Cubic LiMn2Te4 from first principles

LiMn2Te4 was built from LiMn2Se4 (Fd-3m; itself made from LiMn2S4 by substitution) by replacing Se by Te.

The geometry is from PBE (VASP, 520 eV cutoff) under symmetry constraints. Single-point runs followed with rSCAN (GPAW) and LDA (GPAW). Values from the machine-learned potential SevenNet-0 follow a separate relaxation.

Computing times, on virtual CPUs of a shared server
Method | k-points | One run
PBE (VASP) | 5×5×5 | not given
LDA (GPAW) | 5×5×5 | 4 min on 6 CPUs
rSCAN (GPAW) | 5×5×5 | 21 min on 8 CPUs
HSE06 (VASP) | 3×3×3 | not given
SevenNet-0 | n/a | under 1 s on 1 CPU
One run is the wall time to compute the 14-atom cell from scratch, at fixed geometry with those k-points, plus any analysis of its bands, orbitals and charges, which differs between methods.

The density of states is a broadened average over interpolated bands, and can be 20% or more from the value at the Fermi level itself. The formation energy's elemental references include antiferromagnetic fcc Mn. Bulk LiMn2Te4 was computed with parallel spins. At its relaxed geometry under PBE, one antiparallel start ends within 15 meV per magnetic atom, so the true order is left open.

The crystal is cubic, Fd-3m (No. 227, origin choice 1), with a = 11.449 Å. Its sites are Li 8a (0, 0, 0); Mn 16d (0.1250, 0.1250, 0.6250); Te 32e (0.1146, 0.1146, 0.3854).

Property | PBE | SevenNet-0 | rSCAN | LDA
Formation energy (eV/atom) | −0.349 | −0.283 | n/a | n/a
Spin moment per atom (μB) | 1.00 | n/a | 1.00 | 0.96
Volume per atom (Å³) | 26.80 | 27.59 | n/a | n/a
Density of states within 0.4 eV of E_F (states/eV per atom) | 0.50 | n/a | 0.37 | 0.64

It has no band gap in PBE, and the states at the Fermi level are mainly Mn d and Te p.

At 0 K, SevenNet-0 finds almost no stiffness against one strain.